Crystal record: ZnSn2O3 (Cm)

This crystal was derived from CdSn2O3 (Cm; itself made from SnO by substitution) by replacing Cd by Zn.

PBE: plane-wave DFT (VASP), gave the structure
HSE06@PBE: hybrid DFT (GPAW), at the PBE geometry

Computing times, on virtual CPUs of a shared server
Method | k-points | One run
PBE (VASP) | 5×5×3 | not given
HSE06@PBE (GPAW) | 3×3×2 | 3.9 min on 6 CPUs
One run is the wall time to compute the 12-atom cell from scratch, at fixed geometry with those k-points, plus any analysis of its bands, orbitals and charges, which differs between methods.

The HSE06@PBE k-mesh misses a band edge, which was reached by a step of 0.42 eV along the PBE bands. In PBE, the valence edge lies off the points of symmetry and was only roughly located, which at times puts the hole mass 10% or more off.

Monoclinic, Cm (No. 8), with a = 9.585 Å, b = 5.474 Å, c = 8.422 Å, β = 111.6°
O 4b (0.250, 0.250, 0.000), 4b (0.386, 0.246, 0.344), 4b (0.122, 0.253, 0.655)
Zn 2a (0.281, 0, 0.822), 2a (0.898, 0, 0.165)
Sn 2a (0.584, 0, 0.838), 2a (0.583, 0, 0.428), 2a (0.208, 0, 0.181), 2a (0.927, 0, 0.568)

Zn has 4 O at 2.09 to 2.15 Å; Sn has 4 O at 2.16 to 2.26 Å.

Property | PBE | HSE06@PBE
Band gap (eV) | 1.15 | 1.82
Formation energy (eV/atom) | −1.223 | n/a
Volume per atom (Å³) | 17.12 | n/a
Harmonic-mean electron mass (m_e) | 0.819 | n/a
Harmonic-mean hole mass (m_e) | 1.11 | n/a

In PBE the gap is indirect; the valence edge is mainly O p and Sn s. The machine-learned potential SevenNet-l3i5 has no result, as it relaxes the crystal to another structure.